Relaxed structures: Ag3Zn2Al6

In Ag3Zn2Al6, one Zn atom in 8 was replaced by Mg or Sn. All runs used one cell of 44 atoms, in which the atoms and the lattice relaxed.

Ag3Zn2Al6 (R-3m), relaxed in r2SCAN+D3(BJ)-ATM:
{"group": "R-3m", "cell": {"a": 2.878, "c": 72.797}, "sites": [["Ag", "3a", 0, 0, 0], ["Ag", "6c", 0, 0, 0.2721], ["Al", "6c", 0, 0, 0.0919], ["Al", "6c", 0, 0, 0.1819], ["Al", "6c", 0, 0, 0.364], ["Zn", "6c", 0, 0, 0.4552]]}

Mg substituting for Zn in Ag3Zn2Al6 (R-3m), 1 in 8, relaxed in r2SCAN:
{"group": "R3m", "cell": {"a": 5.783, "c": 73.693}, "sites": [["Ag", "3a", 0, 0, 0.2721], ["Ag", "3a", 0, 0, 0.727], ["Ag", "3a", 0, 0, 0.9995], ["Ag", "9b", 0.0001, 0.5, 0.2721], ["Ag", "9b", 0.0006, 0.5003, 0.727], ["Ag", "9b", 0.1667, 0.3334, 0.3329], ["Al", "3a", 0, 0, 0.0918], ["Al", "3a", 0, 0, 0.183], ["Al", "3a", 0, 0, 0.3633], ["Al", "3a", 0, 0, 0.6358], ["Al", "3a", 0, 0, 0.8185], ["Al", "3a", 0, 0, 0.9084], ["Al", "9b", 0.0002, 0.5001, 0.6358], ["Al", "9b", 0.003, 0.5015, 0.8194], ["Al", "9b", 0.1669, 0.3338, 0.2418], ["Al", "9b", 0.167, 0.3339, 0.6966], ["Al", "9b", 0.1676, 0.3352, 0.5162], ["Al", "9b", 0.1682, 0.3363, 0.424], ["Mg", "3a", 0, 0, 0.4551], ["Zn", "3a", 0, 0, 0.5454], ["Zn", "9b", 0.1667, 0.3333, 0.8788], ["Zn", "9b", 0.1668, 0.3337, 0.7887]]}

Mg substituting for Zn in Ag3Zn2Al6 (R-3m), 1 in 8, relaxed in PBEsol:
{"group": "R3m", "cell": {"a": 5.784, "c": 73.206}, "sites": [["Ag", "3a", 0, 0, 0.0005], ["Ag", "3a", 0, 0, 0.2734], ["Ag", "3a", 0, 0, 0.7275], ["Ag", "9b", 0, 0.5, 0.0005], ["Ag", "9b", 0.1667, 0.3334, 0.0609], ["Ag", "9b", 0.167, 0.334, 0.6067], ["Al", "3a", 0, 0, 0.091], ["Al", "3a", 0, 0, 0.1817], ["Al", "3a", 0, 0, 0.364], ["Al", "3a", 0, 0, 0.6369], ["Al", "3a", 0, 0, 0.8167], ["Al", "3a", 0, 0, 0.9088], ["Al", "9b", 0.0004, 0.5002, 0.091], ["Al", "9b", 0.0005, 0.5002, 0.6369], ["Al", "9b", 0.002, 0.501, 0.8169], ["Al", "9b", 0.0026, 0.5013, 0.9099], ["Al", "9b", 0.1668, 0.3336, 0.6974], ["Al", "9b", 0.1683, 0.3367, 0.5141], ["Mg", "3a", 0, 0, 0.5452], ["Zn", "3a", 0, 0, 0.4542], ["Zn", "9b", 0.0007, 0.5004, 0.5451], ["Zn", "9b", 0.1668, 0.3336, 0.7874]]}

Mg substituting for Zn in Ag3Zn2Al6 (R-3m), 1 in 8, relaxed in r2SCAN+D3(BJ)-ATM:
{"group": "R3m", "cell": {"a": 5.755, "c": 73.419}, "sites": [["Ag", "3a", 0, 0, 0.0005], ["Ag", "3a", 0, 0, 0.273], ["Ag", "3a", 0, 0, 0.7279], ["Ag", "9b", 0, 0.5, 0.0005], ["Ag", "9b", 0.1667, 0.3334, 0.0612], ["Ag", "9b", 0.167, 0.3339, 0.6063], ["Al", "3a", 0, 0, 0.0916], ["Al", "3a", 0, 0, 0.1815], ["Al", "3a", 0, 0, 0.3642], ["Al", "3a", 0, 0, 0.6367], ["Al", "3a", 0, 0, 0.817], ["Al", "3a", 0, 0, 0.9082], ["Al", "9b", 0.0004, 0.5002, 0.6367], ["Al", "9b", 0.0004, 0.5002, 0.0916], ["Al", "9b", 0.002, 0.501, 0.8171], ["Al", "9b", 0.0025, 0.5012, 0.9093], ["Al", "9b", 0.1668, 0.3336, 0.6975], ["Al", "9b", 0.1681, 0.3363, 0.5139], ["Mg", "3a", 0, 0, 0.5449], ["Zn", "3a", 0, 0, 0.4546], ["Zn", "9b", 0.0001, 0.5001, 0.4545], ["Zn", "9b", 0.0003, 0.5001, 0.5447]]}

Sn substituting for Zn in Ag3Zn2Al6 (R-3m), 1 in 8, relaxed in r2SCAN:
{"group": "R3m", "cell": {"a": 5.835, "c": 73.042}, "sites": [["Ag", "3a", 0, 0, 0.0006], ["Ag", "3a", 0, 0, 0.2737], ["Ag", "3a", 0, 0, 0.728], ["Ag", "9b", 0.1667, 0.3334, 0.3338], ["Ag", "9b", 0.1667, 0.3334, 0.0614], ["Ag", "9b", 0.1671, 0.3341, 0.6059], ["Al", "3a", 0, 0, 0.0917], ["Al", "3a", 0, 0, 0.1816], ["Al", "3a", 0, 0, 0.3643], ["Al", "3a", 0, 0, 0.6365], ["Al", "3a", 0, 0, 0.8162], ["Al", "3a", 0, 0, 0.9078], ["Al", "9b", 0.0001, 0.5001, 0.3643], ["Al", "9b", 0.0006, 0.5003, 0.8172], ["Al", "9b", 0.0018, 0.5009, 0.6367], ["Al", "9b", 0.0123, 0.5061, 0.9095], ["Al", "9b", 0.1669, 0.3339, 0.4251], ["Al", "9b", 0.1725, 0.3451, 0.5136], ["Sn", "3a", 0, 0, 0.5448], ["Zn", "3a", 0, 0, 0.4546], ["Zn", "9b", 0.168, 0.336, 0.7877], ["Zn", "9b", 0.168, 0.3361, 0.8782]]}

Sn substituting for Zn in Ag3Zn2Al6 (R-3m), 1 in 8, relaxed in PBEsol:
{"group": "R3m", "cell": {"a": 5.843, "c": 72.399}, "sites": [["Ag", "3a", 0, 0, 0.2722], ["Ag", "3a", 0, 0, 0.726], ["Ag", "3a", 0, 0, 0.9994], ["Ag", "9b", 0.0001, 0.5, 0.9995], ["Ag", "9b", 0.0001, 0.5, 0.2722], ["Ag", "9b", 0.001, 0.5005, 0.7272], ["Al", "3a", 0, 0, 0.0918], ["Al", "3a", 0, 0, 0.1841], ["Al", "3a", 0, 0, 0.3634], ["Al", "3a", 0, 0, 0.6359], ["Al", "3a", 0, 0, 0.8182], ["Al", "3a", 0, 0, 0.9088], ["Al", "9b", 0.0005, 0.5003, 0.9086], ["Al", "9b", 0.0123, 0.5062, 0.8196], ["Al", "9b", 0.1668, 0.3335, 0.9692], ["Al", "9b", 0.1669, 0.3338, 0.5164], ["Al", "9b", 0.1676, 0.3352, 0.6965], ["Al", "9b", 0.1728, 0.3455, 0.4234], ["Sn", "3a", 0, 0, 0.4549], ["Zn", "3a", 0, 0, 0.5457], ["Zn", "9b", 0.0029, 0.5015, 0.4548], ["Zn", "9b", 0.0033, 0.5016, 0.5459]]}

Sn substituting for Zn in Ag3Zn2Al6 (R-3m), 1 in 8, relaxed in r2SCAN+D3(BJ)-ATM:
{"group": "R3m", "cell": {"a": 5.802, "c": 72.866}, "sites": [["Ag", "3a", 0, 0, 0.272], ["Ag", "3a", 0, 0, 0.7263], ["Ag", "3a", 0, 0, 0.9994], ["Ag", "9b", 0, 0.5, 0.9995], ["Ag", "9b", 0.0001, 0.5, 0.272], ["Ag", "9b", 0.0008, 0.5004, 0.7274], ["Al", "3a", 0, 0, 0.0922], ["Al", "3a", 0, 0, 0.1837], ["Al", "3a", 0, 0, 0.3635], ["Al", "3a", 0, 0, 0.6357], ["Al", "3a", 0, 0, 0.8184], ["Al", "3a", 0, 0, 0.9083], ["Al", "9b", 0.0005, 0.5002, 0.9083], ["Al", "9b", 0.0111, 0.5055, 0.8197], ["Al", "9b", 0.1667, 0.3335, 0.969], ["Al", "9b", 0.167, 0.334, 0.5162], ["Al", "9b", 0.1675, 0.3351, 0.6966], ["Al", "9b", 0.1726, 0.3452, 0.4238], ["Sn", "3a", 0, 0, 0.4552], ["Zn", "3a", 0, 0, 0.5454], ["Zn", "9b", 0.0024, 0.5012, 0.4551], ["Zn", "9b", 0.0026, 0.5013, 0.5456]]}
